Relaxed structures: Y3ScO6

In Y3ScO6, one Sc atom in 4 was replaced by Al or Hf. All runs used one cell of 40 atoms, in which the atoms and the lattice relaxed.

Y3ScO6 (Cmc21), relaxed in HSE06:
{"group": "Cmc2_1", "cell": {"a": 8.901, "b": 10.918, "c": 5.523}, "sites": [["O", "4a", 0, 0.0181, 0.162], ["O", "4a", 0, 0.222, 0.7756], ["O", "8b", 0.1555, 0.2516, 0.253], ["O", "8b", 0.1606, 0.4859, 0.727], ["Sc", "4a", 0, 0.1601, 0.4312], ["Y", "4a", 0, 0.3973, 0.0006], ["Y", "8b", 0.2007, 0.1134, 0.9494]]}

Y3ScO6 (Cmc21), relaxed in PBEsol:
{"group": "Cmc2_1", "cell": {"a": 8.845, "b": 10.869, "c": 5.502}, "sites": [["O", "4a", 0, 0.2776, 0.2766], ["O", "4a", 0, 0.4826, 0.6703], ["O", "8b", 0.156, 0.247, 0.7499], ["O", "8b", 0.1607, 0.0151, 0.2269], ["Sc", "4a", 0, 0.3377, 0.9307], ["Y", "4a", 0, 0.1028, 0.5023], ["Y", "8b", 0.1992, 0.388, 0.4473]]}

Hf substituting for Sc in Y3ScO6 (Cmc21), 1 in 4, spin-polarized, relaxed in HSE06:
40
Lattice="-8.9437 0 0 4.4719 -5.4569 5.5227 4.4719 5.4675 5.5332" pbc="T T T"
O -7.499 -0.164 1.517
O -1.444 -0.164 1.517
O -4.472 -0.245 1.843
Y 0 1.122 2.737
Y -6.273 -1.206 3.094
Y -2.671 -1.206 3.094
Sc -4.472 1.8 3.154
O -4.472 -2.424 3.972
O 0 3.047 4.019
O -1.394 -2.718 4.115
O 1.394 -2.718 4.115
O -3.085 2.783 4.157
O 3.085 2.783 4.157
O -1.414 0.172 4.277
O 1.414 0.172 4.277
O -4.472 0.231 4.562
Y 0 -1.105 5.527
Y 4.472 4.324 5.534
Y -1.819 -4.198 5.803
Y 1.819 -4.198 5.803
Y -2.727 1.177 5.796
Y 2.727 1.177 5.796
Sc 4.472 -1.752 5.885
Hf 0 3.73 5.912
O 0 -3.044 6.748
O 4.472 2.422 6.767
O -1.399 2.744 6.847
O 1.399 2.744 6.847
O -3.084 -2.774 6.932
O 3.084 -2.774 6.932
O -1.402 -0.131 7.051
O 1.402 -0.131 7.051
O 4.472 -0.154 7.42
Y 0 1.108 8.329
Y 2.653 -1.223 8.525
Y 6.29 -1.223 8.525
Sc 4.472 1.742 8.657
O 1.432 0.166 9.809
O 7.511 0.166 9.809
O 4.472 0.161 10.218

Hf substituting for Sc in Y3ScO6 (Cmc21), 1 in 4, spin-polarized, relaxed in PBEsol:
40
Lattice="-8.8918 0 0 4.4459 -5.4281 5.4968 4.4459 5.4409 5.5095" pbc="T T T"
O -7.463 -0.173 1.509
O -1.428 -0.173 1.509
O -4.446 -0.218 1.809
Y 0 1.113 2.72
Y -6.227 -1.185 3.077
Y -2.665 -1.185 3.077
Sc -4.446 1.798 3.136
O -4.446 -2.412 3.953
O 0 3.015 3.997
O -1.388 -2.676 4.125
O 1.388 -2.676 4.125
O -3.061 2.774 4.151
O 3.061 2.774 4.151
O -1.414 0.179 4.262
O 1.414 0.179 4.262
O -4.446 0.19 4.545
Y 0 -1.109 5.49
Y -4.446 4.307 5.497
Y -1.79 -4.198 5.778
Y 1.79 -4.198 5.778
Y -2.714 1.181 5.785
Y 2.714 1.181 5.785
Sc 4.446 -1.769 5.872
Hf 0 3.699 5.882
O 0 -3.026 6.712
O 4.446 2.414 6.732
O -1.396 2.719 6.838
O 1.396 2.719 6.838
O -3.066 -2.761 6.901
O 3.066 -2.761 6.901
O -1.403 -0.141 7.011
O 1.403 -0.141 7.011
O 4.446 -0.174 7.322
Y 0 1.108 8.278
Y 2.661 -1.186 8.508
Y 6.23 -1.186 8.508
Sc 4.446 1.761 8.625
O 1.414 0.178 9.762
O 7.478 0.178 9.762
O 4.446 0.144 10.118

Hf substituting for Sc in Y3ScO6 (Cmc21), 1 in 4, spin-polarized, relaxed in r2SCAN:
40
Lattice="-8.9526 0 0 4.4763 -5.4634 5.5313 4.4763 5.4758 5.5435" pbc="T T T"
O -7.51 -0.17 1.52
O -1.443 -0.17 1.52
O -4.476 -0.234 1.831
Y 0 1.123 2.743
Y -6.277 -1.203 3.093
Y -2.676 -1.203 3.093
Sc -4.476 1.805 3.157
O -4.476 -2.429 3.98
O 0 3.036 4.03
O -1.396 -2.702 4.142
O 1.396 -2.702 4.142
O -3.086 2.789 4.17
O 3.086 2.789 4.17
O -1.426 0.176 4.288
O 1.426 0.176 4.288
O -4.476 0.202 4.579
Y 0 -1.115 5.53
Y -4.476 4.334 5.537
Y -1.811 -4.214 5.811
Y 1.811 -4.214 5.811
Y -2.73 1.191 5.819
Y 2.73 1.191 5.819
Sc 4.476 -1.769 5.905
Hf 0 3.731 5.918
O 0 -3.047 6.759
O 4.476 2.432 6.778
O -3.089 -2.777 6.942
O 3.089 -2.777 6.942
O -1.4 2.747 6.864
O 1.4 2.747 6.864
O -1.41 -0.14 7.056
O 1.41 -0.14 7.056
O 4.476 -0.171 7.386
Y 0 1.112 8.336
Y 2.674 -1.202 8.554
Y 6.278 -1.202 8.554
Sc 4.476 1.759 8.672
O 1.426 0.176 9.825
O 7.527 0.176 9.825
O 4.476 0.143 10.207
